Relaxed structures: TiTaAlC

The amount of Nb in TiTaAlC was varied, by putting it in place of one Ti atom in cells of 32 and 16 atoms. In each cell the atoms and the lattice relaxed.

Nb substituting for Ti in TiTaAlC (P-3m1), 12.5% Nb, relaxed in PBEsol (VASP):
{"group": "P3m1", "cell": {"a": 6.118, "c": 13.746}, "sites": [["Al", "1a", 0, 0, 0.246], ["Al", "1c", "2/3", "1/3", 0.7537], ["Al", "3d", 0.0003, 0.5002, 0.2462], ["Al", "3d", 0.1689, 0.3379, 0.7535], ["C", "1b", "1/3", "2/3", 0.0004], ["C", "1b", "1/3", "2/3", 0.4998], ["C", "3d", 0.3331, 0.1665, 0.4999], ["C", "3d", 0.3355, 0.1678, 0.0012], ["Nb", "1a", 0, 0, 0.9148], ["Ta", "1a", 0, 0, 0.5913], ["Ta", "1c", "2/3", "1/3", 0.4089], ["Ta", "3d", 0.1666, 0.3333, 0.4089], ["Ta", "3d", 0.5001, 0.0001, 0.5908], ["Ti", "1c", "2/3", "1/3", 0.083], ["Ti", "3d", 0.0002, 0.5001, 0.917], ["Ti", "3d", 0.1671, 0.3341, 0.0832]]}

Nb substituting for Ti in TiTaAlC (P-3m1), 25% Nb, relaxed in PBEsol (VASP):
16
Lattice="1.5272 -2.6452 0 1.5272 2.6452 0 0 0 27.6368" pbc="T T T"
Ti 1.527 -0.882 1.133
Al 1.527 0.882 3.375
Ta 1.527 -0.882 5.622
C 0 0 6.874
Ta 1.527 0.882 8.131
Al 1.527 -0.882 10.37
Nb 1.527 0.882 12.614
C 0 0 13.888
Ti 1.527 -0.882 15.021
Al 1.527 0.882 17.249
Ta 1.527 -0.882 19.497
C 0 0 20.751
Ta 1.527 0.882 22.003
Al 1.527 -0.882 24.254
Ti 1.527 0.882 26.497
C 0 0 27.633
